Crystal record: In3Se2S (P3m1)

In3Se2S was built from Ga3Se2S (P3m1; itself made from GaSe by substitution) by replacing Ga by In.

Method
We optimised the atoms and lattice with plane-wave r2SCAN+D3(BJ) in VASP, keeping the symmetry. For comparison we relaxed it with the hybrid HSE06+D3(BJ) (VASP) and rev-vdW-DF2 (VASP).

Computing times, on virtual CPUs of a shared Intel Xeon server
Method | k-points | One run
r2SCAN+D3(BJ) (VASP) | 7×7×1 | not given
r2SCAN+D3(BJ) (GPAW) | 7×7×1 | 7.2 min on 2 CPUs
rev-vdW-DF2 (VASP) | 7×7×1 | not given
r2SCAN+D3(BJ) (VASP, second run) | 7×7×1 | not given
M08-HX (VASP) | 4×4×1 | not given
HSE06+D3(BJ) (VASP) | 4×4×1 | not given
One run is the wall time to compute the 12-atom cell from scratch, at fixed geometry with those k-points, plus any analysis of its bands, orbitals and charges, which differs between methods. Semilocal runs correct the energies, forces and stresses of HSE06+D3(BJ) (VASP) for a coarse k-mesh, and a single run's time leaves them out.

The formation energy's elemental references include the S8 molecule. HSE06+D3(BJ) (VASP): In tests on layered crystals, this functional made a layer's own lattice about 1% too small, and put the layers about 3% too close. The HSE06+D3(BJ) k-mesh is coarse, which can put its gap about 0.05 eV off.

Properties
Band gap (eV): r2SCAN+D3(BJ) gives 0.87, HSE06+D3(BJ) gives 1.26, rev-vdW-DF2 gives 0.23
Formation energy (eV/atom): r2SCAN+D3(BJ) gives −0.686, HSE06+D3(BJ) gives −0.625, rev-vdW-DF2 gives −0.517
Volume per atom (Å³): r2SCAN+D3(BJ) gives 28.45, HSE06+D3(BJ) gives 27.12, rev-vdW-DF2 gives 28.72
Bulk modulus (GPa): r2SCAN+D3(BJ) gives 28, rev-vdW-DF2 gives 27

In r2SCAN+D3(BJ) the gap is direct; the valence edge is mainly Se p and S p. M08-HX typically makes a semiconductor's gap 2.1 eV too wide. The hybrid M08-HX in the program VASP disagrees on the band gap, giving 3.35 eV.

Stability
At 0 K, rev-vdW-DF2 finds no imaginary vibration at the zone centre.

Structure
The crystal is trigonal (P3m1). Its primitive cell in extended XYZ format, in Å:
12
Lattice="3.9732 0 0 -1.9866 3.4409 0 0 0 24.9761" pbc="T T T"
S 0 2.294 10.836
S 0 2.294 5.827
In 0 0 1.486
In 0 0 23.678
In 1.987 1.147 9.728
In 1.987 1.147 6.933
In 0 2.294 17.955
In 0 2.294 15.171
Se 0 0 19.248
Se 0 0 13.881
Se 1.987 1.147 2.776
Se 1.987 1.147 22.386